Relaxed structures: Bi2Sb2STe5

One point defect at a time was put into Bi2Sb2STe5: Sb vacancy (site 1 of 2); Te vacancy (site 1 of 5); Sb interstitial. The perfect cell has 30 atoms. Its lattice was held, and the atoms relaxed.

Bi2Sb2STe5 (Cm), relaxed in rVV10:
{"group": "Cm", "cell": {"a": 7.592, "b": 4.375, "c": 20.247, "beta": 97.09}, "sites": [["Bi", "2a", 0.1976, 0.5, 0.095], ["Bi", "2a", 0.206, 0, 0.6147], ["S", "2a", 0.3936, 0.5, 0.6797], ["Sb", "2a", 0.2953, 0, 0.8883], ["Sb", "2a", 0.3037, 0.5, 0.4081], ["Te", "2a", 0.004, 0.5, 0.5107], ["Te", "2a", 0.1006, 0.5, 0.8042], ["Te", "2a", 0.1079, 0, 0.3225], ["Te", "2a", 0.3947, 0, 0.1854], ["Te", "2a", 0.4966, 0.5, 0.9914]]}

A neutral Sb vacancy (site 1 of 2) in Bi2Sb2STe5 (Cm), 30-atom cell, relaxed in rVV10:
29
Lattice="-6.5687 3.7856 0.003 0.0059 7.5814 -0.003 -2.1776 -1.2572 -20.0907" pbc="T T T"
Te -4.41 2.55 -19.918
Te -6.559 6.272 -19.918
Te -2.17 6.325 -19.938
Sb -2.193 3.786 -17.709
Sb -4.381 7.575 -17.709
Te -2.129 1.22 -16.26
Te -6.571 8.914 -16.26
Te -4.425 5.023 -16.23
S -4.386 2.543 -13.718
S -6.554 6.297 -13.718
S -2.121 6.353 -13.744
Bi -6.557 3.792 -12.388
Bi -2.161 3.797 -12.4
Bi -4.355 7.598 -12.4
Te -2.195 1.285 -10.284
Te -4.336 5.075 -10.266
Te -6.547 8.824 -10.284
Sb -4.364 2.54 -8.16
Sb -6.545 6.318 -8.16
Sb -2.179 6.32 -8.198
Te -6.546 3.799 -6.435
Te -2.175 3.799 -6.447
Te -4.361 7.584 -6.447
Te -2.19 1.266 -3.742
Te -4.402 5.037 -3.698
Te -6.561 8.837 -3.742
Bi -4.379 2.462 -1.82
Bi -6.62 6.344 -1.82
Bi -2.15 6.337 -1.845

A neutral Te vacancy (site 1 of 5) in Bi2Sb2STe5 (Cm), 30-atom cell, relaxed in rVV10:
29
Lattice="-6.5687 3.7856 0.003 0.0059 7.5814 -0.003 -2.1776 -1.2572 -20.0907" pbc="T T T"
Te -4.326 2.502 -19.987
Te -2.214 6.3 -19.982
Te -6.56 6.37 -19.987
Sb -6.566 3.787 -18.02
Sb -2.179 3.794 -17.838
Sb -4.366 7.583 -17.838
Te -2.17 1.258 -16.204
Te -4.38 5.049 -16.19
Te -6.558 8.859 -16.204
S -2.15 6.337 -13.678
S -4.377 2.517 -13.642
S -6.572 6.318 -13.642
Bi -6.584 3.777 -12.314
Bi -2.145 3.781 -12.329
Bi -4.361 7.619 -12.329
Te -2.19 1.275 -10.251
Te -6.554 8.833 -10.251
Te -4.36 5.061 -10.183
Sb -4.366 2.554 -8.126
Sb -6.534 6.309 -8.126
Sb -2.2 6.308 -8.146
Te -6.526 3.81 -6.41
Te -2.214 3.815 -6.415
Te -4.366 7.542 -6.415
Te -2.192 1.266 -3.666
Te -6.563 8.836 -3.666
Bi -4.383 2.747 -1.981
Bi -6.376 6.198 -1.981
Bi -2.383 6.202 -1.975

A neutral Sb interstitial in Bi2Sb2STe5 (Cm), 30-atom cell, relaxed in rVV10:
31
Lattice="-6.5687 3.7856 0.003 0.0059 7.5814 -0.003 -2.1776 -1.2572 -20.0907" pbc="T T T"
Te -4.352 2.527 -19.704
Te -6.527 6.335 -19.73
Te -2.169 6.338 -19.708
Sb -6.553 3.808 -17.645
Sb -2.161 3.791 -17.648
Sb -4.355 7.59 -17.626
Te -2.161 1.278 -16.006
Te -4.345 5.055 -16.002
Te -6.545 8.866 -16.002
S -4.364 2.491 -13.786
S -6.552 6.321 -13.787
S -2.207 6.345 -13.789
Bi -6.561 3.801 -12.537
Bi -2.171 3.788 -12.54
Bi -4.365 7.584 -12.493
Te -2.173 1.272 -10.475
Te -4.383 5.032 -10.45
Te -6.584 8.845 -10.45
Sb -6.564 6.314 -8.618
Sb -4.396 2.503 -8.54
Sb -2.212 6.312 -8.543
Te -6.56 3.681 -6.781
Te -2.274 3.849 -6.784
Te -4.313 7.614 -6.781
Sb -6.639 6.271 -5.086
Te -2.305 1.195 -3.476
Te -4.291 5.031 -3.469
Te -6.539 8.924 -3.469
Bi -4.361 2.569 -1.589
Bi -2.137 6.309 -1.593
Bi -6.527 6.335 -1.493
